Tetragonal Ag2CuIn2 from first principles

The starting structure is that of Ag (Im-3m), with 1/5 of the Ag replaced by Cu and 2/5 of the Ag replaced by In in one ordered arrangement.

How was it computed?
Our DFT code relaxed the cell in r2SCAN, with our DFT code's soft PAW datasets, plane waves to 500 eV, Gaussian smearing of 0.1 eV. A copy was also relaxed with the hybrid HSE06 (our DFT code) and PBEsol (our DFT code).

Computing times, on virtual CPUs of a shared AMD EPYC server
Method | k-points | One run
r2SCAN (our DFT code) | 11×11×11 | 71 s on 1 CPU
r2SCAN (VASP) | 11×11×11 | not given
PBEsol (our DFT code) | 11×11×11 | 38 s on 1 CPU
LAK (VASP) | 11×11×11 | not given
HISS (our DFT code) | 9×9×9 | 30 s on 8 CPUs
HSE06 (our DFT code) | 9×9×9 | 33 s on 8 CPUs
RPA@r2SCAN (VASP) | n/a | not given
One run is the wall time to compute the 5-atom cell from scratch, at fixed geometry with those k-points, plus any analysis of its bands, orbitals and charges, which differs between methods. The RPA's time for a cell covers about twenty starts of its program, on the primitive cell and several k-meshes, which count as one run.

A machine-learned potential finds that this structure, once disturbed, distorts and gains at least 13 meV per atom. HSE06 tends to make a metal's bands too wide and its moments too large, so a GGA is often nearer to measurement. The density of states is a broadened average over interpolated bands, and can be 20% or more from the value at the Fermi level itself.

Where are the atoms?
The crystal is tetragonal (I4/mmm). Its primitive cell in JSON:
{"lattice_angstrom": [[2.2761, 2.2761, 0.0], [-2.2761, 2.2761, 0.0], [2.2761, 0.0, 9.17]], "species": ["Cu", "Ag", "Ag", "In", "In"], "fractional": [[0.5, 0.5, 0.0], [0.0775, 0.9225, 0.845], [0.9225, 0.0775, 0.155], [0.3164, 0.6836, 0.3671], [0.6836, 0.3164, 0.6329]]}

What is known of its stability?
At 0 K, PBEsol finds it unstable against strain, though the hybrid HISS in our DFT code finds no imaginary vibration at the zone centre. In r2SCAN it is unstable against its elements. The RPA's numerical error is about 5 meV per atom in a crystal with a clear gap and 15 in one without, or at times three times that, so it doesn't resolve smaller differences. In RPA@r2SCAN (VASP), at the r2SCAN geometry, this crystal's formation energy from the elements is 0.050 eV/atom.

What does the calculation predict?
Formation energy (eV/atom): r2SCAN gives 0.080, HSE06 gives 0.033, PBEsol gives 0.066
Volume per atom (Å³): r2SCAN gives 19.00, HSE06 gives 19.34, PBEsol gives 18.47
Density of states at E_F (states/eV per atom): r2SCAN gives 0.34, HSE06 gives 0.28, PBEsol gives 0.35
Highest phonon at Γ (cm⁻¹): HSE06 gives 160, PBEsol gives 172

It has no band gap in r2SCAN. It has none in HISS or HSE06 either.